Relaxed structures: W2Mo2Ni

Biaxial strain was applied to W2Mo2Ni in the (001) plane. Positive strain is tensile. Indices refer to the conventional cell of the ordered crystal (Cm). On the tetragonal axes of the simpler crystal in which Mo and W aren't told apart, (001) is of the type {110}. The atoms and the rest of the lattice relaxed, so that the only stress is the imposed one.

W2Mo2Ni (P1), -1.5% biaxial strain in the (001) plane, relaxed in r2SCAN (VASP):
5
Lattice="-3.1555 0.0007 0.0014 1.5749 -0.0144 -4.9302 1.5778 -4.7571 -0.0114" pbc="T T T"
Mo 1.575 -2.894 -3.956
Mo -0.002 -0.98 -2.955
Ni -0.001 -3.801 -1.927
W -1.578 -1.885 -1.03
W -1.578 -4.739 -0.021

W2Mo2Ni (P1), -1.5% biaxial strain in the (001) plane, relaxed in PBEsol (VASP) (doubtful: it relaxed to a cell whose proportions differ from the given one's by over 8%):
5
Lattice="-3.1434 0.0006 0.0023 1.5701 -0.0182 -4.9001 1.5716 -4.7237 -0.0156" pbc="T T T"
Mo 1.57 -2.878 -3.934
Mo -0.001 -0.977 -2.94
Ni 0 -3.778 -1.914
W -1.572 -1.869 -1.03
W -1.572 -4.703 -0.021

W2Mo2Ni (P1), -0.75% biaxial strain in the (001) plane, relaxed in r2SCAN (VASP):
5
Lattice="-3.1795 0.0007 0.0015 1.5869 -0.0088 -4.8791 1.5898 -4.7934 -0.0058" pbc="T T T"
Mo 1.587 -2.913 -3.92
Mo -0.002 -0.98 -2.922
Ni -0.001 -3.825 -1.903
W -1.59 -1.903 -1.017
W -1.59 -4.775 -0.008

W2Mo2Ni (P1), -0.75% biaxial strain in the (001) plane, relaxed in PBEsol (VASP) (doubtful: it relaxed to a cell whose proportions differ from the given one's by over 8%):
5
Lattice="-3.1673 0.0006 0.0024 1.5821 -0.0104 -4.8476 1.5835 -4.7598 -0.0079" pbc="T T T"
Mo 1.582 -2.895 -3.897
Mo -0.001 -0.975 -2.906
Ni 0 -3.802 -1.888
W -1.584 -1.887 -1.016
W -1.584 -4.739 -0.006

W2Mo2Ni (P1), +0.75% biaxial strain in the (001) plane, relaxed in r2SCAN (VASP):
5
Lattice="-3.2276 0.0008 0.0017 1.6109 -0.0019 -4.7828 1.6139 -4.866 0.001" pbc="T T T"
W -0.003 -4.848 -4.771
Mo 1.612 -2.956 -3.853
Mo -0.002 -0.981 -2.858
Ni -0.001 -3.875 -1.867
W -1.614 -1.942 -0.992

W2Mo2Ni (P1), +0.75% biaxial strain in the (001) plane, relaxed in PBEsol (VASP) (doubtful: it relaxed to a cell whose proportions differ from the given one's by over 8%):
5
Lattice="-3.2152 0.0006 0.0024 1.6059 0.0014 -4.7498 1.6075 -4.8318 0.0039" pbc="T T T"
W -0.002 -4.808 -4.731
Mo 1.606 -2.933 -3.825
Mo -0.001 -0.973 -2.838
Ni -0.001 -3.851 -1.848
W -1.608 -1.925 -0.988

W2Mo2Ni (P1), +1.5% biaxial strain in the (001) plane, relaxed in r2SCAN (VASP):
5
Lattice="-3.2516 0.0008 0.0018 1.6231 0.0003 -4.7365 1.6259 -4.9022 0.0032" pbc="T T T"
W -0.003 -4.88 -4.717
Mo 1.624 -2.98 -3.82
Mo -0.001 -0.981 -2.827
Ni -0.001 -3.9 -1.851
W -1.626 -1.963 -0.98

W2Mo2Ni (P1), +1.5% biaxial strain in the (001) plane, relaxed in PBEsol (VASP) (doubtful: it relaxed to a cell whose proportions differ from the given one's by over 8%):
5
Lattice="-3.2391 0.0006 0.0024 1.6178 0.0056 -4.7022 1.6194 -4.8678 0.0082" pbc="T T T"
W -0.002 -4.837 -4.674
Mo 1.618 -2.954 -3.79
Mo -0.001 -0.972 -2.805
Ni -0.001 -3.875 -1.831
W -1.62 -1.946 -0.975

W2Mo2Ni (P1), +1.5% biaxial strain in the (001) plane, other dimensions held, relaxed in r2SCAN (VASP):
5
Lattice="-3.2516 0.0008 0.0017 1.6228 -0.0046 -4.8303 1.6259 -4.9022 -0.0016" pbc="T T T"
W -0.003 -4.891 -4.821
Mo 1.624 -2.982 -3.898
Mo -0.002 -0.993 -2.889
Ni -0.001 -3.9 -1.88
W -1.626 -1.953 -1.002

W2Mo2Ni (P1), +1.5% biaxial strain in the (001) plane, other dimensions held, relaxed in PBEsol (VASP) (doubtful: it relaxed to a cell whose proportions differ from the given one's by over 8%):
5
Lattice="-3.2391 0.0006 0.0026 1.6179 -0.0039 -4.7974 1.6194 -4.8678 -0.0015" pbc="T T T"
W -0.002 -4.853 -4.784
Mo 1.618 -2.962 -3.872
Mo -0.001 -0.988 -2.87
Ni -0.001 -3.875 -1.862
W -1.62 -1.936 -1
